Relaxed structures: RbCsAu4P2

In RbCsAu4P2, a fraction x of the Au atoms was replaced by Ag. Every composition used one cell of 8 atoms with 4 of these sites, and the atoms and the lattice relaxed.

RbCsAu4P2 (I-4m2), relaxed in r2SCAN (our DFT code):
{"group": "I-4m2", "cell": {"a": 6.105, "c": 14.138}, "sites": [["Au", "8i", 0, 0.2517, 0.624], ["Cs", "2c", 0, 0.5, 0.25], ["P", "2b", 0, 0, 0.5], ["P", "2d", 0, 0.5, 0.75], ["Rb", "2a", 0, 0, 0]]}

RbCsAu4P2 (I-4m2), relaxed in AM05 (VASP):
{"group": "I-4m2", "cell": {"a": 6.095, "c": 14.056}, "sites": [["Au", "8i", 0, 0.2514, 0.6242], ["Cs", "2c", 0, 0.5, 0.25], ["P", "2b", 0, 0, 0.5], ["P", "2d", 0, 0.5, 0.75], ["Rb", "2a", 0, 0, 0]]}

RbCsAu4P2 (I-4m2), relaxed in r2SCAN+D3(BJ)-ATM (our DFT code):
{"group": "I-4m2", "cell": {"a": 6.001, "c": 14.283}, "sites": [["Au", "8i", 0, 0.2516, 0.624], ["Cs", "2c", 0, 0.5, 0.25], ["P", "2b", 0, 0, 0.5], ["P", "2d", 0, 0.5, 0.75], ["Rb", "2a", 0, 0, 0]]}

RbCsAu4P2 (I-4m2), relaxed in TM (VASP):
{"group": "I-4m2", "cell": {"a": 5.865, "c": 14.556}, "sites": [["Au", "8i", 0, 0.2514, 0.6241], ["Cs", "2c", 0, 0.5, 0.25], ["P", "2b", 0, 0, 0.5], ["P", "2d", 0, 0.5, 0.75], ["Rb", "2a", 0, 0, 0]]}

RbCsAu4P2 (I-4m2), relaxed in rev-vdW-DF2 (CP2K):
{"group": "I-4m2", "cell": {"a": 6.067, "c": 14.386}, "sites": [["Au", "8i", 0, 0.2516, 0.6241], ["Cs", "2c", 0, 0.5, 0.25], ["P", "2b", 0, 0, 0.5], ["P", "2d", 0, 0.5, 0.75], ["Rb", "2a", 0, 0, 0]]}

RbCsAgAu3P2 (Cm), relaxed in PBEsol (our DFT code):
{"group": "Cm", "cell": {"a": 15.431, "b": 6.024, "c": 5.79, "beta": 110.2}, "sites": [["Ag", "2a", 0.3749, 0, 0.1237], ["Au", "2a", 0.3745, 0, 0.6256], ["Au", "4b", 0.1234, 0.2489, 0.6234], ["Cs", "2a", 0.2477, 0.5, 0.2502], ["P", "2a", 0.0017, 0.5, 0.4962], ["P", "2a", 0.2463, 0, 0.7532], ["Rb", "2a", 0.0081, 0, 0.0043]]}

RbCsAgAu3P2 (Cm), relaxed in TM (VASP):
{"group": "Cm", "cell": {"a": 15.241, "b": 5.927, "c": 5.723, "beta": 106.25}, "sites": [["Ag", "2a", 0.3754, 0, 0.1217], ["Au", "2a", 0.3741, 0, 0.6238], ["Au", "4b", 0.1231, 0.2491, 0.624], ["Cs", "2a", 0.2489, 0.5, 0.2418], ["P", "2a", 0.0023, 0.5, 0.4731], ["P", "2a", 0.2452, 0, 0.7749], ["Rb", "2a", 0.0079, 0, 0.0167]]}

RbCsAg2Au2P2 (C2), relaxed in PBEsol (our DFT code):
{"group": "C2", "cell": {"a": 8.289, "b": 8.194, "c": 8.302, "beta": 117.56}, "sites": [["Ag", "4c", 0.2495, 0.6254, 0.2482], ["Au", "4c", 0.0011, 0.3739, 0.751], ["Cs", "2b", 0, 0.7466, 0.5], ["P", "2a", 0, 0.5044, 0], ["P", "2b", 0, 0.2433, 0.5], ["Rb", "2a", 0, 0.0072, 0]]}

RbCsAg2Au2P2 (C2), relaxed in AM05 (VASP):
{"group": "C2", "cell": {"a": 8.433, "b": 8.357, "c": 8.295, "beta": 118.72}, "sites": [["Ag", "4c", 0.2494, 0.6254, 0.2479], ["Au", "4c", 0.0014, 0.3735, 0.7512], ["Cs", "2b", 0, 0.7457, 0.5], ["P", "2a", 0, 0.5016, 0], ["P", "2b", 0, 0.2457, 0.5], ["Rb", "2a", 0, 0.0092, 0]]}

RbCsAg2Au2P2 (C2), relaxed in r2SCAN+D3(BJ)-ATM (our DFT code):
{"group": "C2", "cell": {"a": 8.316, "b": 8.186, "c": 8.259, "beta": 116.35}, "sites": [["Ag", "4c", 0.2497, 0.6257, 0.2476], ["Au", "4c", 0.001, 0.3737, 0.7511], ["Cs", "2b", 0, 0.7482, 0.5], ["P", "2a", 0, 0.5097, 0], ["P", "2b", 0, 0.2382, 0.5], ["Rb", "2a", 0, 0.0051, 0]]}

RbCsAg2Au2P2 (C2), relaxed in TM (VASP):
{"group": "C2", "cell": {"a": 8.188, "b": 8.068, "c": 8.209, "beta": 114.65}, "sites": [["Ag", "4c", 0.2498, 0.1256, 0.7521], ["Au", "4c", 0.0004, 0.3741, 0.751], ["Cs", "2b", 0, 0.75, 0.5], ["P", "2a", 0, 0.5165, 0], ["P", "2b", 0, 0.2326, 0.5], ["Rb", "2a", 0, 0.0015, 0]]}

RbCsAg2Au2P2 (C2), relaxed in rev-vdW-DF2 (CP2K):
{"group": "C2", "cell": {"a": 8.427, "b": 8.288, "c": 8.365, "beta": 116.76}, "sites": [["Ag", "4c", 0.2496, 0.6257, 0.2474], ["Au", "4c", 0.0009, 0.3735, 0.751], ["Cs", "2b", 0, 0.7473, 0.5], ["P", "2a", 0, 0.5068, 0], ["P", "2b", 0, 0.2403, 0.5], ["Rb", "2a", 0, 0.0072, 0]]}

RbCsAg3AuP2 (Cm), relaxed in PBEsol (our DFT code):
{"group": "Cm", "cell": {"a": 15.813, "b": 5.762, "c": 5.859, "beta": 110.41}, "sites": [["Ag", "2a", 0.1234, 0.5, 0.8736], ["Ag", "4b", 0.3749, 0.2514, 0.3746], ["Au", "2a", 0.1239, 0.5, 0.3721], ["Cs", "2a", 0.2481, 0, 0.7441], ["P", "2a", 0.0005, 0.5, 0.5027], ["P", "2a", 0.2479, 0.5, 0.2429], ["Rb", "2a", 0.0063, 0, 0.0154]]}

RbCsAg3AuP2 (Cm), relaxed in TM (VASP):
{"group": "Cm", "cell": {"a": 15.78, "b": 5.696, "c": 5.751, "beta": 107.18}, "sites": [["Ag", "2a", 0.1236, 0.5, 0.8752], ["Ag", "4b", 0.3753, 0.2514, 0.3739], ["Au", "2a", 0.1241, 0.5, 0.3737], ["Cs", "2a", 0.2486, 0, 0.7479], ["P", "2a", 0.2489, 0.5, 0.2287], ["P", "2a", 0.5, 0, 0.5199], ["Rb", "2a", 0.0042, 0, 0.0067]]}

RbCsAg4P2 (I-4m2), relaxed in PBEsol (our DFT code):
{"group": "I-4m2", "cell": {"a": 5.787, "c": 14.928}, "sites": [["Ag", "8i", 0, 0.2512, 0.6243], ["Cs", "2c", 0, 0.5, 0.25], ["P", "2b", 0, 0, 0.5], ["P", "2d", 0, 0.5, 0.75], ["Rb", "2a", 0, 0, 0]]}

RbCsAg4P2 (I-4m2), relaxed in AM05 (VASP):
{"group": "I-4m2", "cell": {"a": 5.887, "c": 14.785}, "sites": [["Ag", "8i", 0, 0.2515, 0.6242], ["Cs", "2c", 0, 0.5, 0.25], ["P", "2b", 0, 0, 0.5], ["P", "2d", 0, 0.5, 0.75], ["Rb", "2a", 0, 0, 0]]}

RbCsAg4P2 (I-4m2), relaxed in TM (VASP):
{"group": "I-4m2", "cell": {"a": 5.695, "c": 15.265}, "sites": [["Ag", "8i", 0, 0.2512, 0.6243], ["Cs", "2c", 0, 0.5, 0.25], ["P", "2b", 0, 0, 0.5], ["P", "2d", 0, 0.5, 0.75], ["Rb", "2a", 0, 0, 0]]}

RbCsAg4P2 (I-4m2), relaxed in rev-vdW-DF2 (CP2K):
{"group": "I-4m2", "cell": {"a": 5.867, "c": 15.255}, "sites": [["Ag", "8i", 0, 0.2518, 0.6241], ["Cs", "2c", 0, 0.5, 0.25], ["P", "2b", 0, 0, 0.5], ["P", "2d", 0, 0.5, 0.75], ["Rb", "2a", 0, 0, 0]]}
